Relaxed structures: In4AlN2As3

Films of In4AlN2As3 with (11-20) faces were cut to different thicknesses. Each has the bulk's composition, and bare surfaces. Indices refer to the conventional cell of the ordered crystal (R3m). The in-plane lattice was held at the bulk's, and all atoms relaxed.

In4AlN2As3 (R3m), relaxed in r2SCAN:
{"group": "R3m", "cell": {"a": 3.925, "c": 48.795}, "sites": [["Al", "3a", 0, 0, 0.8407], ["As", "3a", 0, 0, 0.1923], ["As", "3a", 0, 0, 0.4034], ["As", "3a", 0, 0, 0.603], ["In", "3a", 0, 0, 0.0462], ["In", "3a", 0, 0, 0.2458], ["In", "3a", 0, 0, 0.4571], ["In", "3a", 0, 0, 0.6571], ["N", "3a", 0, 0, 0.0019], ["N", "3a", 0, 0, 0.8025]]}

In4AlN2As3 (R3m), relaxed in PBEsol:
{"group": "R3m", "cell": {"a": 3.905, "c": 48.814}, "sites": [["Al", "3a", 0, 0, 0.1594], ["As", "3a", 0, 0, 0.3968], ["As", "3a", 0, 0, 0.5965], ["As", "3a", 0, 0, 0.8075], ["In", "3a", 0, 0, 0.3427], ["In", "3a", 0, 0, 0.5427], ["In", "3a", 0, 0, 0.7544], ["In", "3a", 0, 0, 0.954], ["N", "3a", 0, 0, 0.1977], ["N", "3a", 0, 0, 0.9982]]}

In4AlN2As3 (R3m), relaxed in r2SCAN+rVV10:
{"group": "R3m", "cell": {"a": 3.908, "c": 48.67}, "sites": [["Al", "3a", 0, 0, 0.1593], ["As", "3a", 0, 0, 0.3969], ["As", "3a", 0, 0, 0.5966], ["As", "3a", 0, 0, 0.8076], ["In", "3a", 0, 0, 0.3428], ["In", "3a", 0, 0, 0.5429], ["In", "3a", 0, 0, 0.7543], ["In", "3a", 0, 0, 0.9539], ["N", "3a", 0, 0, 0.1976], ["N", "3a", 0, 0, 0.9982]]}

The (11-20) surface of In4AlN2As3 (R3m), 3.9 Å film, relaxed in r2SCAN:
20
Lattice="16.418 -0.0121 0 -0.9335 6.7344 0 0 0 14.9528" pbc="T T F"
As 12.809 0.89 5.927
As 2.417 5.332 5.959
As 6.208 3.399 6.145
In 3.825 3.482 7.118
In 10.568 0.607 7.156
In 0.174 4.953 7.165
N 15.754 3.084 7.337
In 13.733 2.783 7.418
Al 7.022 5.258 7.43
Al 7.489 1.891 7.523
N 9.249 2.136 7.491
N 8.782 5.503 7.461
In 13.266 6.151 7.535
N 15.287 6.451 7.616
In 4.291 0.114 7.834
In 0.641 1.586 7.787
In 10.101 3.974 7.797
As 6.675 0.032 8.807
As 2.884 1.965 8.994
As 12.343 4.257 9.026

The (11-20) surface of In4AlN2As3 (R3m), 3.9 Å film, relaxed in PBEsol:
20
Lattice="16.4271 0.0011 0 -0.9286 6.6993 0 0 0 14.9528" pbc="T T F"
As 12.824 0.865 5.927
As 2.419 5.306 5.954
As 6.201 3.411 6.119
In 3.833 3.476 7.136
In 10.582 0.607 7.16
In 0.18 4.937 7.172
N 15.768 3.074 7.26
In 13.749 2.769 7.395
Al 7.02 5.249 7.447
Al 7.484 1.899 7.505
N 9.255 2.133 7.458
N 8.79 5.482 7.495
In 13.285 6.119 7.558
N 15.304 6.424 7.692
In 4.297 0.126 7.817
In 0.645 1.587 7.781
In 10.118 3.957 7.793
As 6.665 0.061 8.833
As 2.884 1.957 8.999
As 12.359 4.214 9.026

The (11-20) surface of In4AlN2As3 (R3m), 3.9 Å film, relaxed in r2SCAN+rVV10:
20
Lattice="16.3767 -0.0078 0 -0.9294 6.705 0 0 0 14.9528" pbc="T T F"
As 12.785 0.861 5.922
As 2.412 5.342 5.949
As 6.187 3.376 6.135
In 3.809 3.488 7.113
In 10.548 0.594 7.153
In 0.177 4.952 7.16
N 15.718 3.081 7.268
In 13.701 2.77 7.391
Al 7 5.226 7.43
Al 7.465 1.874 7.522
N 9.224 2.117 7.484
N 8.76 5.469 7.469
In 13.237 6.122 7.562
N 15.254 6.433 7.685
In 4.274 0.136 7.839
In 0.642 1.599 7.792
In 10.083 3.947 7.8
As 6.652 0.024 8.818
As 2.877 1.99 9.003
As 12.321 4.214 9.031

The (11-20) surface of In4AlN2As3 (R3m), 5.9 Å film, relaxed in r2SCAN:
30
Lattice="16.418 -0.0121 0 -0.9335 6.7344 0 0 0 16.9056" pbc="T T F"
As 12.983 0.503 6.009
As 2.301 5.937 5.989
As 6.772 2.074 6.202
In 4.239 1.535 6.604
In 13.795 2.879 6.618
N 15.77 3.485 6.778
Al 7.206 4.363 6.848
N 8.908 4.899 6.829
In 10.508 0.15 6.886
In -0.136 5.536 6.89
N 16.219 0.074 8.453
Al 7.608 1.261 8.453
N 9.498 1.423 8.453
In 0.169 2.329 8.453
As 2.796 2.707 8.453
In 9.804 3.698 8.453
As 12.362 4.074 8.453
In 3.208 5.276 8.453
As 5.841 5.635 8.453
In 13.086 6.576 8.453
In 10.508 0.15 10.019
In -0.136 5.536 10.016
N 15.77 3.485 10.128
Al 7.206 4.363 10.058
N 8.908 4.899 10.076
In 4.239 1.535 10.302
In 13.795 2.879 10.288
As 6.772 2.074 10.703
As 12.983 0.503 10.896
As 2.301 5.937 10.917

The (11-20) surface of In4AlN2As3 (R3m), 5.9 Å film, relaxed in PBEsol:
30
Lattice="16.4271 0.0011 0 -0.9286 6.6993 0 0 0 16.9056" pbc="T T F"
As 12.995 0.502 6.015
As 2.304 5.902 5.993
As 6.784 2.047 6.19
In 4.253 1.523 6.628
In 13.804 2.875 6.64
N 15.785 3.473 6.766
N 8.918 4.878 6.821
In 10.523 0.157 6.898
Al 7.205 4.338 6.864
In -0.13 5.509 6.902
N 16.228 0.096 8.453
Al 7.612 1.279 8.453
N 9.512 1.433 8.453
In 0.168 2.322 8.453
As 2.797 2.704 8.453
In 9.804 3.691 8.453
As 12.362 4.08 8.453
In 3.197 5.273 8.453
As 5.83 5.623 8.453
In 13.099 6.575 8.453
In 10.523 0.157 10.008
Al 7.205 4.338 10.042
In -0.13 5.509 10.004
N 15.785 3.473 10.139
N 8.918 4.878 10.085
In 4.253 1.523 10.278
In 13.804 2.875 10.265
As 6.784 2.047 10.715
As 12.995 0.502 10.89
As 2.304 5.902 10.913

The (11-20) surface of In4AlN2As3 (R3m), 5.9 Å film, relaxed in r2SCAN+rVV10:
30
Lattice="16.3767 -0.0078 0 -0.9294 6.705 0 0 0 16.9056" pbc="T T F"
As 12.955 0.497 6.01
As 2.297 5.907 5.989
As 6.76 2.057 6.201
In 4.23 1.528 6.607
In 13.76 2.871 6.62
N 15.733 3.474 6.779
Al 7.185 4.346 6.844
N 8.887 4.882 6.83
In 10.485 0.158 6.889
In -0.136 5.52 6.892
N 16.177 0.081 8.453
Al 7.587 1.256 8.453
N 9.476 1.421 8.453
In 0.171 2.32 8.453
As 2.791 2.695 8.453
In 9.778 3.686 8.453
As 12.33 4.06 8.453
In 3.193 5.261 8.453
As 5.821 5.608 8.453
In 13.051 6.556 8.453
In 10.485 0.158 10.017
In -0.136 5.52 10.013
N 15.733 3.474 10.126
Al 7.185 4.346 10.062
N 8.887 4.882 10.076
In 4.23 1.528 10.299
In 13.76 2.871 10.285
As 6.76 2.057 10.705
As 12.955 0.497 10.896
As 2.297 5.907 10.917

The (11-20) surface of In4AlN2As3 (R3m), 7.8 Å film, relaxed in r2SCAN:
40
Lattice="16.418 -0.0121 0 -0.9335 6.7344 0 0 0 18.8585" pbc="T T F"
As 12.947 0.525 5.874
As 2.332 5.923 5.866
As 6.736 2.122 6.126
In 4.232 1.492 6.643
In 13.758 2.833 6.719
N 15.705 3.508 6.975
Al 7.26 4.343 6.953
N 8.961 4.896 7.026
In 0.006 5.509 7.041
In 10.606 0.148 7.073
In 3.392 5.182 8.199
In 13.196 6.475 8.165
Al 7.59 1.223 8.291
As 2.754 2.678 8.427
N 16.274 0.022 8.454
N 9.458 1.401 8.461
In 0.133 2.283 8.486
In 9.816 3.643 8.514
As 5.966 5.606 8.526
As 12.4 4.038 8.551
In 10.282 0.275 10.344
As 12.867 0.67 10.307
As 6.433 2.239 10.333
N 15.807 3.389 10.404
N 8.991 4.768 10.397
In -0.334 5.65 10.372
As 2.287 6.045 10.432
Al 7.123 4.59 10.568
In 3.859 1.815 10.66
In 13.663 3.108 10.694
N 9.428 1.529 11.833
In 0.472 2.142 11.818
In 10.139 3.516 11.785
N 16.172 0.141 11.884
Al 7.727 0.976 11.906
In 13.291 6.201 12.14
In 3.765 4.859 12.216
As 6.27 5.489 12.732
As 2.798 2.556 12.992
As 12.48 3.892 12.984

The (11-20) surface of In4AlN2As3 (R3m), 7.8 Å film, relaxed in PBEsol:
40
Lattice="16.4271 0.0011 0 -0.9286 6.6993 0 0 0 18.8585" pbc="T T F"
As 12.956 0.533 5.875
As 2.341 5.888 5.872
As 6.736 2.105 6.105
In 4.242 1.48 6.674
In 13.76 2.828 6.759
N 15.717 3.496 6.973
Al 7.261 4.316 6.981
N 8.972 4.876 7.034
In 10.631 0.153 7.094
In 0.024 5.476 7.06
In 3.396 5.169 8.203
In 13.219 6.455 8.15
Al 7.594 1.233 8.276
As 2.748 2.671 8.436
N 16.285 0.037 8.456
N 9.468 1.407 8.457
In 0.128 2.272 8.497
In 9.817 3.633 8.53
As 12.403 4.034 8.584
As 5.965 5.59 8.55
In 10.282 0.283 10.329
As 12.868 0.685 10.275
As 6.429 2.24 10.308
N 15.82 3.387 10.403
N 9.004 4.757 10.402
In -0.336 5.622 10.362
As 2.284 6.021 10.423
Al 7.13 4.583 10.582
In 3.861 1.82 10.656
In 13.683 3.105 10.708
N 9.436 1.527 11.825
In 0.489 2.126 11.799
In 10.167 3.503 11.764
N 16.181 0.146 11.885
Al 7.725 0.966 11.878
In 13.296 6.178 12.099
In 3.777 4.83 12.184
As 6.271 5.454 12.754
As 2.805 2.539 12.987
As 12.492 3.883 12.984

The (11-20) surface of In4AlN2As3 (R3m), 7.8 Å film, relaxed in r2SCAN+rVV10:
40
Lattice="16.3767 -0.0078 0 -0.9294 6.705 0 0 0 18.8585" pbc="T T F"
As 12.919 0.521 5.874
As 2.331 5.894 5.866
As 6.721 2.107 6.125
In 4.222 1.486 6.653
In 13.721 2.826 6.726
N 15.666 3.5 6.98
Al 7.242 4.326 6.951
N 8.943 4.878 7.027
In 0.013 5.491 7.045
In 10.587 0.155 7.079
In 3.383 5.164 8.201
In 13.165 6.451 8.164
Al 7.568 1.219 8.291
As 2.742 2.666 8.431
N 16.234 0.028 8.459
N 9.435 1.398 8.465
In 0.129 2.274 8.494
In 9.789 3.63 8.521
As 5.95 5.58 8.531
As 12.367 4.022 8.56
In 10.254 0.277 10.337
As 12.831 0.67 10.298
As 6.415 2.227 10.328
N 15.769 3.38 10.399
N 8.97 4.75 10.393
In -0.336 5.627 10.365
As 2.278 6.018 10.427
Al 7.104 4.572 10.568
In 3.847 1.811 10.658
In 13.63 3.099 10.695
N 9.407 1.526 11.831
In 0.478 2.138 11.813
In 10.122 3.508 11.779
N 16.131 0.147 11.879
Al 7.707 0.973 11.908
In 13.256 6.179 12.133
In 3.757 4.839 12.206
As 6.257 5.459 12.734
As 2.796 2.542 12.992
As 12.454 3.874 12.985
